Crystal record: MgPt3Ag2 (P-3m1)

This crystal was derived from MgPd3Cu2 (P-3m1) by replacing Cu by Ag, then replacing Pd by Pt.

Method
Structure relaxed by r2SCAN in our DFT code. Relaxed separately: the hybrid HSE06 (our DFT code), PBEsol (our DFT code) and the machine-learned potential PET-OMat-S.

Computing times, on virtual CPUs of a shared AMD EPYC server
Method | k-points | One run
r2SCAN (our DFT code) | 10×10×7 | 42 s on 1 CPU
r2SCAN (VASP) | 10×10×7 | not given
PBEsol (our DFT code) | 10×10×7 | 34 s on 1 CPU
SCAN (VASP) | 10×10×7 | not given
MS0 (VASP) | 10×10×7 | not given
HSE06 (our DFT code) | 8×8×6 | 37 s on 6 CPUs
PET-OMat-S | n/a | under 1 s on 1 CPU
One run is the wall time to compute the 6-atom cell from scratch, at fixed geometry with those k-points, plus any analysis of its bands, orbitals and charges, which differs between methods.

A machine-learned potential finds that this structure, once disturbed, distorts and gains at least 81 meV per atom. HSE06 tends to make a metal's bands too wide and its moments too large, so a GGA is often nearer to measurement. The density of states is a broadened average over interpolated bands, and can be 20% or more from the value at the Fermi level itself.

Structure
The crystal is trigonal (P-3m1). Its primitive cell in extended XYZ format, in Å:
6
Lattice="4.4852 0 0 -2.2426 3.8843 0 0 0 5.5013" pbc="T T T"
Mg 0 0 0
Ag 0 2.59 3.621
Ag 2.243 1.295 1.881
Pt 0 0 2.751
Pt 0 2.59 0.855
Pt 2.243 1.295 4.646

Stability
At 0 K, r2SCAN finds no imaginary vibration at the zone centre, though PBEsol finds almost no stiffness against one strain.

Properties
Formation energy (eV/atom): r2SCAN gives −0.229, HSE06 gives −0.278, PBEsol gives −0.186, PET-OMat-S gives −0.216
Volume per atom (Å³): r2SCAN gives 15.97, HSE06 gives 16.04, PBEsol gives 15.64, PET-OMat-S gives 16.39
Bulk modulus (GPa): HSE06 gives 150
Density of states at E_F (states/eV per atom): r2SCAN gives 0.25, HSE06 gives 0.19, PBEsol gives 0.29
Highest phonon at Γ (cm⁻¹): r2SCAN gives 263, HSE06 gives 260, PBEsol gives 272, PET-OMat-S gives 259

It has no band gap in r2SCAN. It has none in HSE06 either. The force field EAM has no result, as it relaxes the crystal to another structure.